Eu3STe2 (P-3m1)

Eu3STe2 was modelled from Pb3STe2 (P-3m1; itself made from PbTe by substitution) by replacing Pb by Eu.

We optimised the atoms and lattice with plane-wave PBE in our DFT code, keeping the symmetry. For comparison we relaxed it with PBE+U (VASP; U = 6 eV on Eu f) and the machine-learned potential SevenNet-l3i5.

Computing times, on virtual CPUs of a shared Intel Xeon (Granite Rapids) server
Method | k-points | One run
PBE (our DFT code) | 9×9×3 | 1.8 min on 2 CPUs
PBE+U (VASP) | 9×9×3 | not given
r2SCAN (our DFT code) | 9×9×3 | 2 min on 4 CPUs
HSE06 (our DFT code) | 5×5×2 | 95 s on 6 CPUs
SevenNet-l3i5 | n/a | under 1 s on 1 CPU
One run is the wall time to compute the 6-atom cell from scratch, at fixed geometry with those k-points, plus any analysis of its bands, orbitals and charges, which differs between methods.

Spin-orbit coupling is left out of the properties listed below, though the crystal holds Te. The formation energy's elemental references include the S8 molecule. PBE: Without U the 4f levels lie too near the Fermi level. PBE+U: An open 4f shell can settle in one of several states. Bulk Eu3STe2 was computed with parallel spins. At its relaxed geometry under PBE, the lower of two antiparallel starts ends within 15 meV per magnetic atom, so the true order is left open.

data_Eu3STe2
_symmetry_space_group_name_H-M 'P-3m1'
_symmetry_Int_Tables_number 164
_cell_length_a 4.441
_cell_length_b 4.441
_cell_length_c 11.003
_cell_angle_alpha 90
_cell_angle_beta 90
_cell_angle_gamma 120
loop_
_atom_site_label
_atom_site_fract_x
_atom_site_fract_y
_atom_site_fract_z
S1 0 0 0
Te1 0.6667 0.3333 0.3228
Eu1 0.3333 0.6667 0.1433
Eu2 0 0 0.5

Property | Method and value
Band gap (eV) | PBE gives 0.00, PBE+U gives 0.61
Formation energy (eV/atom) | PBE gives −1.829, SevenNet-l3i5 gives −1.807
Spin moment per atom (μB) | PBE gives 3.50, PBE+U gives 3.50
Volume per atom (Å³) | PBE gives 31.33, PBE+U gives 33.31, SevenNet-l3i5 gives 32.19

It has no band gap in PBE, and the states at the Fermi level are mainly Eu f.

At 0 K, PBE finds no imaginary vibration at the zone centre.